Relaxed structures: RuNi4Ga5

Films of RuNi4Ga5 with (110) faces were cut to different thicknesses. Each has the bulk's composition, and bare surfaces. The in-plane lattice was held at the bulk's, and all atoms relaxed.

RuNi4Ga5 (P4/mmm), relaxed in PBEsol:
{"group": "P4/mmm", "cell": {"a": 2.944, "c": 14.07}, "sites": [["Ga", "1d", 0.5, 0.5, 0.5], ["Ga", "2h", 0.5, 0.5, 0.105], ["Ga", "2h", 0.5, 0.5, 0.3034], ["Ni", "2g", 0, 0, 0.2055], ["Ni", "2g", 0, 0, 0.4006], ["Ru", "1a", 0, 0, 0]]}

RuNi4Ga5 (P4/mmm), relaxed in r2SCAN+rVV10:
{"group": "P4/mmm", "cell": {"a": 2.945, "c": 14.018}, "sites": [["Ga", "1d", 0.5, 0.5, 0.5], ["Ga", "2h", 0.5, 0.5, 0.1049], ["Ga", "2h", 0.5, 0.5, 0.3035], ["Ni", "2g", 0, 0, 0.2059], ["Ni", "2g", 0, 0, 0.4007], ["Ru", "1a", 0, 0, 0]]}

The (110) surface of RuNi4Ga5 (P4/mmm), 4.2 Å film, relaxed in r2SCAN:
20
Lattice="14.071 0 0 0 4.1776 0 0 0 15.0798" pbc="T T F"
Ga 7.035 0 6.325
Ga 1.477 0 6.405
Ga 4.307 0 6.353
Ga 9.764 0 6.353
Ga 12.594 0 6.405
Ru 0 2.089 6.523
Ni 5.684 2.089 6.635
Ni 8.387 2.089 6.635
Ni 2.967 2.089 6.656
Ni 11.104 2.089 6.656
Ni 2.967 0 8.424
Ni 5.684 0 8.445
Ni 8.387 0 8.445
Ni 11.104 0 8.424
Ru 0 0 8.557
Ga 1.477 2.089 8.675
Ga 4.307 2.089 8.726
Ga 9.764 2.089 8.726
Ga 12.594 2.089 8.675
Ga 7.035 2.089 8.755

The (110) surface of RuNi4Ga5 (P4/mmm), 4.2 Å film, relaxed in PBEsol:
20
Lattice="14.07 0 0 0 4.1638 0 0 0 15.0798" pbc="T T F"
Ga 7.035 0 6.332
Ga 1.482 0 6.387
Ga 4.298 0 6.352
Ga 9.772 0 6.352
Ga 12.588 0 6.387
Ru 0 2.082 6.547
Ni 5.677 2.082 6.639
Ni 8.393 2.082 6.639
Ni 2.954 2.082 6.658
Ni 11.116 2.082 6.658
Ni 2.954 0 8.421
Ni 5.677 0 8.441
Ni 8.393 0 8.441
Ni 11.116 0 8.421
Ru 0 0 8.533
Ga 1.482 2.082 8.693
Ga 4.298 2.082 8.727
Ga 7.035 2.082 8.747
Ga 9.772 2.082 8.727
Ga 12.588 2.082 8.693

The (110) surface of RuNi4Ga5 (P4/mmm), 4.2 Å film, relaxed in r2SCAN+rVV10:
20
Lattice="14.0179 0 0 0 4.1647 0 0 0 15.0798" pbc="T T F"
Ga 4.291 0 6.347
Ga 7.009 0 6.318
Ga 9.727 0 6.347
Ga 1.476 0 6.4
Ga 12.542 0 6.4
Ru 0 2.082 6.527
Ni 5.662 2.082 6.643
Ni 8.356 2.082 6.643
Ni 2.956 2.082 6.66
Ni 11.062 2.082 6.66
Ni 2.956 0 8.419
Ni 5.662 0 8.437
Ni 8.356 0 8.437
Ni 11.062 0 8.419
Ru 0 0 8.553
Ga 1.476 2.082 8.679
Ga 4.291 2.082 8.733
Ga 9.727 2.082 8.733
Ga 12.542 2.082 8.679
Ga 7.009 2.082 8.761

The (110) surface of RuNi4Ga5 (P4/mmm), 6.2 Å film, relaxed in r2SCAN:
30
Lattice="14.071 0 0 0 4.1776 0 0 0 17.1597" pbc="T T F"
Ga 1.471 0 6.368
Ga 4.264 0 6.372
Ga 7.035 0 6.355
Ga 9.807 0 6.372
Ga 12.6 0 6.368
Ru 0 2.089 6.513
Ni 2.919 2.089 6.639
Ni 5.655 2.089 6.605
Ni 8.416 2.089 6.605
Ni 11.152 2.089 6.639
Ru 0 0 8.58
Ni 2.917 0 8.58
Ni 5.663 0 8.58
Ni 8.408 0 8.58
Ni 11.154 0 8.58
Ga 1.45 2.089 8.58
Ga 4.279 2.089 8.58
Ga 7.035 2.089 8.58
Ga 9.792 2.089 8.58
Ga 12.621 2.089 8.58
Ni 2.919 2.089 10.52
Ni 11.152 2.089 10.52
Ru 0 2.089 10.647
Ni 5.655 2.089 10.555
Ni 8.416 2.089 10.555
Ga 1.471 0 10.792
Ga 4.264 0 10.788
Ga 7.035 0 10.805
Ga 9.807 0 10.788
Ga 12.6 0 10.792

The (110) surface of RuNi4Ga5 (P4/mmm), 6.2 Å film, relaxed in PBEsol:
30
Lattice="14.07 0 0 0 4.1638 0 0 0 17.1597" pbc="T T F"
Ga 1.469 0 6.364
Ga 4.259 0 6.379
Ga 7.035 0 6.366
Ga 9.811 0 6.379
Ga 12.601 0 6.364
Ru 0 2.082 6.538
Ni 2.91 2.082 6.638
Ni 5.652 2.082 6.61
Ni 8.418 2.082 6.61
Ni 11.16 2.082 6.638
Ru 0 0 8.58
Ni 2.911 0 8.58
Ni 5.658 0 8.58
Ni 8.412 0 8.58
Ni 11.159 0 8.58
Ga 1.463 2.082 8.58
Ga 4.275 2.082 8.58
Ga 7.035 2.082 8.58
Ga 9.795 2.082 8.58
Ga 12.607 2.082 8.58
Ni 2.91 2.082 10.522
Ni 5.652 2.082 10.55
Ni 8.418 2.082 10.55
Ni 11.16 2.082 10.522
Ru 0 2.082 10.622
Ga 1.469 0 10.795
Ga 4.259 0 10.78
Ga 7.035 0 10.794
Ga 9.811 0 10.78
Ga 12.601 0 10.795

The (110) surface of RuNi4Ga5 (P4/mmm), 6.2 Å film, relaxed in r2SCAN+rVV10:
30
Lattice="14.0179 0 0 0 4.1647 0 0 0 17.1597" pbc="T T F"
Ga 1.469 0 6.37
Ga 4.249 0 6.372
Ga 7.009 0 6.356
Ga 9.769 0 6.372
Ga 12.549 0 6.37
Ru 0 2.082 6.517
Ni 2.908 2.082 6.642
Ni 5.634 2.082 6.609
Ni 8.384 2.082 6.609
Ni 11.11 2.082 6.642
Ru 0 0 8.58
Ni 2.907 0 8.58
Ni 5.641 0 8.58
Ni 8.377 0 8.58
Ni 11.111 0 8.58
Ga 1.448 2.082 8.58
Ga 4.263 2.082 8.58
Ga 7.009 2.082 8.58
Ga 9.755 2.082 8.58
Ga 12.57 2.082 8.58
Ni 2.908 2.082 10.518
Ni 11.11 2.082 10.518
Ru 0 2.082 10.643
Ni 5.634 2.082 10.551
Ni 8.384 2.082 10.551
Ga 1.469 0 10.79
Ga 4.249 0 10.787
Ga 7.009 0 10.804
Ga 9.769 0 10.787
Ga 12.549 0 10.79

The (110) surface of RuNi4Ga5 (P4/mmm), 8.3 Å film, relaxed in r2SCAN:
40
Lattice="14.071 0 0 0 4.1776 0 0 0 19.2395" pbc="T T F"
Ga 7.035 0 6.339
Ga 1.488 0 6.352
Ga 4.275 0 6.374
Ga 9.796 0 6.374
Ga 12.583 0 6.352
Ru 0 2.089 6.462
Ni 2.932 2.089 6.598
Ni 5.664 2.089 6.588
Ni 8.407 2.089 6.588
Ni 11.139 2.089 6.598
Ga 1.448 2.089 8.531
Ga 12.623 2.089 8.531
Ru 0 0 8.593
Ni 2.9 0 8.649
Ni 5.654 0 8.636
Ni 8.417 0 8.636
Ni 11.171 0 8.649
Ga 4.27 2.089 8.56
Ga 7.035 2.089 8.559
Ga 9.801 2.089 8.56
Ru 0 2.089 10.646
Ni 2.9 2.089 10.59
Ni 5.654 2.089 10.603
Ni 8.417 2.089 10.603
Ni 11.171 2.089 10.59
Ga 1.448 0 10.708
Ga 4.27 0 10.679
Ga 7.035 0 10.681
Ga 9.801 0 10.679
Ga 12.623 0 10.708
Ni 2.932 0 12.642
Ni 11.139 0 12.642
Ni 5.664 0 12.652
Ni 8.407 0 12.652
Ru 0 0 12.778
Ga 1.488 2.089 12.887
Ga 4.275 2.089 12.866
Ga 7.035 2.089 12.901
Ga 9.796 2.089 12.866
Ga 12.583 2.089 12.887

The (110) surface of RuNi4Ga5 (P4/mmm), 8.3 Å film, relaxed in PBEsol:
40
Lattice="14.07 0 0 0 4.1638 0 0 0 19.2395" pbc="T T F"
Ga 1.482 0 6.347
Ga 12.587 0 6.347
Ga 4.268 0 6.386
Ga 7.035 0 6.358
Ga 9.802 0 6.386
Ru 0 2.082 6.489
Ni 2.919 2.082 6.605
Ni 5.659 2.082 6.601
Ni 8.411 2.082 6.601
Ni 11.151 2.082 6.605
Ga 1.457 2.082 8.54
Ga 12.613 2.082 8.54
Ru 0 0 8.604
Ni 2.892 0 8.647
Ni 5.648 0 8.638
Ni 8.422 0 8.638
Ni 11.178 0 8.647
Ga 4.266 2.082 8.566
Ga 7.035 2.082 8.566
Ga 9.804 2.082 8.566
Ru 0 2.082 10.636
Ni 2.892 2.082 10.593
Ni 5.648 2.082 10.602
Ni 8.422 2.082 10.602
Ni 11.178 2.082 10.593
Ga 1.457 0 10.699
Ga 4.266 0 10.674
Ga 7.035 0 10.673
Ga 9.804 0 10.674
Ga 12.613 0 10.699
Ni 2.919 0 12.635
Ni 5.659 0 12.639
Ni 8.411 0 12.639
Ni 11.151 0 12.635
Ru 0 0 12.751
Ga 1.482 2.082 12.892
Ga 4.268 2.082 12.854
Ga 7.035 2.082 12.882
Ga 9.802 2.082 12.854
Ga 12.587 2.082 12.892

The (110) surface of RuNi4Ga5 (P4/mmm), 8.3 Å film, relaxed in r2SCAN+rVV10:
40
Lattice="14.0179 0 0 0 4.1647 0 0 0 19.2395" pbc="T T F"
Ga 7.009 0 6.345
Ga 1.485 0 6.355
Ga 4.259 0 6.378
Ga 9.759 0 6.378
Ga 12.533 0 6.355
Ru 0 2.082 6.47
Ni 2.921 2.082 6.607
Ni 5.643 2.082 6.6
Ni 8.375 2.082 6.6
Ni 11.097 2.082 6.607
Ga 1.445 2.082 8.538
Ga 12.573 2.082 8.538
Ru 0 0 8.594
Ni 2.889 0 8.644
Ni 5.633 0 8.629
Ni 8.385 0 8.629
Ni 11.129 0 8.644
Ga 4.254 2.082 8.569
Ga 7.009 2.082 8.569
Ga 9.764 2.082 8.569
Ru 0 2.082 10.646
Ni 2.889 2.082 10.595
Ni 5.633 2.082 10.61
Ni 8.385 2.082 10.61
Ni 11.129 2.082 10.595
Ga 1.445 0 10.702
Ga 4.254 0 10.67
Ga 7.009 0 10.671
Ga 9.764 0 10.67
Ga 12.573 0 10.702
Ni 2.921 0 12.632
Ni 5.643 0 12.64
Ni 8.375 0 12.64
Ni 11.097 0 12.632
Ru 0 0 12.77
Ga 1.485 2.082 12.884
Ga 4.259 2.082 12.861
Ga 7.009 2.082 12.894
Ga 9.759 2.082 12.861
Ga 12.533 2.082 12.884
